Relaxed structures: GaAl2N3

A uniaxial stress strained GaAl2N3 along [100]. Positive strain is tensile. Indices refer to the conventional cell of the ordered crystal (I-4m2). On the cubic axes of the simpler crystal in which Al and Ga aren't told apart, [100] is of the type <110>. The atoms and the rest of the lattice relaxed, so that the only stress is the imposed one.

GaAl2N3 (I-4m2), +0.8% uniaxial strain along [100], relaxed in r2SCAN (VASP):
{"group": "Imm2", "cell": {"a": 3.127, "b": 3.149, "c": 13.146}, "sites": [["Al", "2b", 0, 0.5, 0.3313], ["Al", "2b", 0, 0.5, 0.6684], ["Ga", "2b", 0, 0.5, 0.9998], ["N", "2a", 0, 0, 0.2501], ["N", "2a", 0, 0, 0.5883], ["N", "2a", 0, 0, 0.912]]}

GaAl2N3 (I-4m2), +0.8% uniaxial strain along [100], relaxed in PBEsol (VASP):
{"group": "Imm2", "cell": {"a": 3.131, "b": 3.153, "c": 13.147}, "sites": [["Al", "2b", 0, 0.5, 0.3315], ["Al", "2b", 0, 0.5, 0.6682], ["Ga", "2b", 0, 0.5, 0.9998], ["N", "2a", 0, 0, 0.2502], ["N", "2a", 0, 0, 0.5877], ["N", "2a", 0, 0, 0.9126]]}

GaAl2N3 (I-4m2), +1.6% uniaxial strain along [100], relaxed in r2SCAN (VASP):
{"group": "Imm2", "cell": {"a": 3.13, "b": 3.174, "c": 13.079}, "sites": [["Al", "2b", 0, 0.5, 0.3311], ["Al", "2b", 0, 0.5, 0.6683], ["Ga", "2b", 0, 0.5, 0.9997], ["N", "2a", 0, 0, 0.2503], ["N", "2a", 0, 0, 0.5885], ["N", "2a", 0, 0, 0.9121]]}

GaAl2N3 (I-4m2), +1.6% uniaxial strain along [100], relaxed in PBEsol (VASP):
{"group": "Imm2", "cell": {"a": 3.134, "b": 3.178, "c": 13.077}, "sites": [["Al", "2b", 0, 0.5, 0.3313], ["Al", "2b", 0, 0.5, 0.6681], ["Ga", "2b", 0, 0.5, 0.9996], ["N", "2a", 0, 0, 0.2503], ["N", "2a", 0, 0, 0.588], ["N", "2a", 0, 0, 0.9127]]}

GaAl2N3 (I-4m2), +2.4% uniaxial strain along [100], relaxed in r2SCAN (VASP):
{"group": "Imm2", "cell": {"a": 3.134, "b": 3.199, "c": 13.011}, "sites": [["Al", "2b", 0, 0.5, 0.3309], ["Al", "2b", 0, 0.5, 0.6682], ["Ga", "2b", 0, 0.5, 0.9995], ["N", "2a", 0, 0, 0.2505], ["N", "2a", 0, 0, 0.5888], ["N", "2a", 0, 0, 0.9122]]}

GaAl2N3 (I-4m2), +2.4% uniaxial strain along [100], relaxed in PBEsol (VASP):
{"group": "Imm2", "cell": {"a": 3.137, "b": 3.203, "c": 13.005}, "sites": [["Al", "2b", 0, 0.5, 0.3311], ["Al", "2b", 0, 0.5, 0.668], ["Ga", "2b", 0, 0.5, 0.9994], ["N", "2a", 0, 0, 0.2505], ["N", "2a", 0, 0, 0.5882], ["N", "2a", 0, 0, 0.9128]]}

GaAl2N3 (I-4m2), +2.4% uniaxial strain along [100], other dimensions held, relaxed in r2SCAN (VASP):
{"group": "Imm2", "cell": {"a": 3.124, "b": 3.199, "c": 13.21}, "sites": [["Al", "2b", 0, 0.5, 0.3309], ["Al", "2b", 0, 0.5, 0.6681], ["Ga", "2b", 0, 0.5, 0.9995], ["N", "2a", 0, 0, 0.2505], ["N", "2a", 0, 0, 0.5887], ["N", "2a", 0, 0, 0.9124]]}

GaAl2N3 (I-4m2), +2.4% uniaxial strain along [100], other dimensions held, relaxed in PBEsol (VASP):
{"group": "Imm2", "cell": {"a": 3.127, "b": 3.203, "c": 13.214}, "sites": [["Al", "2b", 0, 0.5, 0.3312], ["Al", "2b", 0, 0.5, 0.6678], ["Ga", "2b", 0, 0.5, 0.9994], ["N", "2a", 0, 0, 0.2505], ["N", "2a", 0, 0, 0.5881], ["N", "2a", 0, 0, 0.913]]}
